Relaxed structures: Al2S3

In Al2S3, every Al atom was replaced by Mn, Ga or In. Each began in the structure of Al2S3, and the atoms and the lattice relaxed within its symmetry.

Mn2S3 (R-3c), spin-polarized, not the ground state, relaxed in PBE (VASP):
{"group": "R-3c", "cell": {"a": 5.718, "c": 15.9}, "sites": [["Mn", "12c", 0, 0, 0.1578], ["S", "18e", 0, 0.3198, 0.75]]}

Ga2S3 (R-3c), held on the lattice of Al2S3, relaxed in PBE (VASP):
{"group": "R-3c", "cell": {"a": 6.073, "c": 16.454}, "sites": [["Ga", "12c", 0, 0, 0.1453], ["S", "18e", 0, 0.3014, 0.25]]}
